Relaxed structures: BiI

A uniaxial stress strained BiI along [100]. Positive strain is tensile. The atoms and the rest of the lattice relaxed, so that the only stress is the imposed one.

BiI (C2/m), relaxed in LDA (CP2K):
{"group": "C2/m", "cell": {"a": 14.251, "b": 4.343, "c": 10.427, "beta": 108.01}, "sites": [["Bi", "4i", 0.1755, 0, 0.9867], ["Bi", "4i", 0.1981, 0, 0.2849], ["I", "4i", 0.0363, 0.5, 0.219], ["I", "4i", 0.1401, 0, 0.6152]]}

BiI (C2/m), +1% uniaxial strain along [100], relaxed in PBE+D3(BJ) (VASP):
{"group": "C2/m", "cell": {"a": 14.613, "b": 4.362, "c": 10.56, "beta": 109.05}, "sites": [["Bi", "4i", 0.1748, 0, 0.9843], ["Bi", "4i", 0.2008, 0, 0.2851], ["I", "4i", 0.0401, 0.5, 0.2199], ["I", "4i", 0.1385, 0, 0.6134]]}

BiI (C2/m), +1% uniaxial strain along [100], relaxed in LDA (CP2K):
{"group": "C2/m", "cell": {"a": 14.396, "b": 4.33, "c": 10.421, "beta": 108.55}, "sites": [["Bi", "4i", 0.1758, 0, 0.9857], ["Bi", "4i", 0.1987, 0, 0.2847], ["I", "4i", 0.0376, 0.5, 0.2188], ["I", "4i", 0.1399, 0, 0.6144]]}

BiI (C2/m), +2% uniaxial strain along [100], relaxed in PBE+D3(BJ) (VASP):
{"group": "C2/m", "cell": {"a": 14.757, "b": 4.352, "c": 10.555, "beta": 109.56}, "sites": [["Bi", "4i", 0.1751, 0, 0.9834], ["Bi", "4i", 0.2013, 0, 0.2849], ["I", "4i", 0.0412, 0.5, 0.2195], ["I", "4i", 0.1385, 0, 0.6127]]}

BiI (C2/m), +2% uniaxial strain along [100], relaxed in LDA (CP2K):
{"group": "C2/m", "cell": {"a": 14.538, "b": 4.32, "c": 10.418, "beta": 109.11}, "sites": [["Bi", "4i", 0.1761, 0, 0.9846], ["Bi", "4i", 0.199, 0, 0.2841], ["I", "4i", 0.0384, 0.5, 0.2179], ["I", "4i", 0.1402, 0, 0.6134]]}

BiI (C2/m), +3% uniaxial strain along [100], relaxed in PBE+D3(BJ) (VASP):
{"group": "C2/m", "cell": {"a": 14.902, "b": 4.341, "c": 10.553, "beta": 110.08}, "sites": [["Bi", "4i", 0.1754, 0, 0.9826], ["Bi", "4i", 0.2019, 0, 0.2847], ["I", "4i", 0.0425, 0.5, 0.2191], ["I", "4i", 0.1384, 0, 0.612]]}

BiI (C2/m), +3% uniaxial strain along [100], relaxed in LDA (CP2K):
{"group": "C2/m", "cell": {"a": 14.681, "b": 4.31, "c": 10.416, "beta": 109.69}, "sites": [["Bi", "4i", 0.1764, 0, 0.9835], ["Bi", "4i", 0.1994, 0, 0.2837], ["I", "4i", 0.0395, 0.5, 0.2172], ["I", "4i", 0.1403, 0, 0.6123]]}

BiI (C2/m), +3% uniaxial strain along [100], other dimensions held, relaxed in PBE+D3(BJ) (VASP):
{"group": "C2/m", "cell": {"a": 14.902, "b": 4.374, "c": 10.599, "beta": 109.09}, "sites": [["Bi", "4i", 0.1761, 0, 0.9841], ["Bi", "4i", 0.2008, 0, 0.284], ["I", "4i", 0.0429, 0.5, 0.2194], ["I", "4i", 0.1411, 0, 0.6147]]}

BiI (C2/m), +3% uniaxial strain along [100], other dimensions held, relaxed in LDA (CP2K):
{"group": "C2/m", "cell": {"a": 14.681, "b": 4.342, "c": 10.459, "beta": 108.52}, "sites": [["Bi", "4i", 0.1771, 0, 0.9849], ["Bi", "4i", 0.1974, 0, 0.2825], ["I", "4i", 0.0391, 0.5, 0.2169], ["I", "4i", 0.1444, 0, 0.6157]]}
